Relaxed structures: TaN

The crystal structure of TaN was changed from WC type to wurtzite, zinc blende, P-62m or NiAs type. The composition was held, and the atoms and the lattice relaxed within each structure's symmetry.

TaN (F-43m), unstable to distortion according to a learned potential, relaxed in PBEsol (our DFT code):
{"group": "F-43m", "cell": {"a": 4.714}, "sites": [["N", "4d", 0.25, 0.25, 0.75], ["Ta", "4a", 0, 0, 0]]}

TaN (F-43m), unstable to distortion according to a learned potential, relaxed in PBE (GPAW):
{"group": "F-43m", "cell": {"a": 4.761}, "sites": [["N", "4d", 0.25, 0.25, 0.75], ["Ta", "4a", 0, 0, 0]]}
